Crystal record: LiInV2O6 (P4/mmm)

This crystal was derived from CuInV2O6 (P4/mmm; itself made from PbTiO3 by substitution) by replacing Cu by Li.

How was it computed?
Structure relaxed by PBEsol in the program VASP. Relaxed separately: the machine-learned potential PET-OMat-S.

Computing times, on virtual CPUs of a shared server
Method | k-points | One run
PBEsol (VASP) | 8×8×4 | 2.4 min on 4 CPUs
PET-OMat-S | n/a | under 1 s on 1 CPU
One run is the wall time to compute the 10-atom cell from scratch, at fixed geometry with those k-points, plus any analysis of its bands, orbitals and charges, which differs between methods.

A machine-learned potential finds that this structure, once disturbed, distorts and gains at least 224 meV per atom. The density of states is a broadened average over interpolated bands, and can be 20% or more from the value at the Fermi level itself. The k-mesh alone can make changes of about 3% in the density of states, so its trend here is hardly resolved.

What does the calculation predict?
Formation energy (eV/atom): PBEsol gives −2.036
Volume per atom (Å³): PBEsol gives 10.47, PET-OMat-S gives 11.25
Density of states at E_F (states/eV per atom): PBEsol gives 0.39

It has no band gap in PBEsol, and the states at the Fermi level are mainly V d.

What is known of its stability?
At 0 K, PET-OMat-S finds it unstable, with imaginary vibration at the zone centre (down to 220i cm⁻¹).

Where are the atoms?
The crystal is tetragonal, P4/mmm (No. 123), with a = 3.716 Å, c = 7.580 Å. Its sites are O 4i (0, 1/2, 0.249), 1c (1/2, 1/2, 0), 1d (1/2, 1/2, 1/2); V 2h (1/2, 1/2, 0.239); Li 1a (0, 0, 0); In 1b (0, 0, 1/2).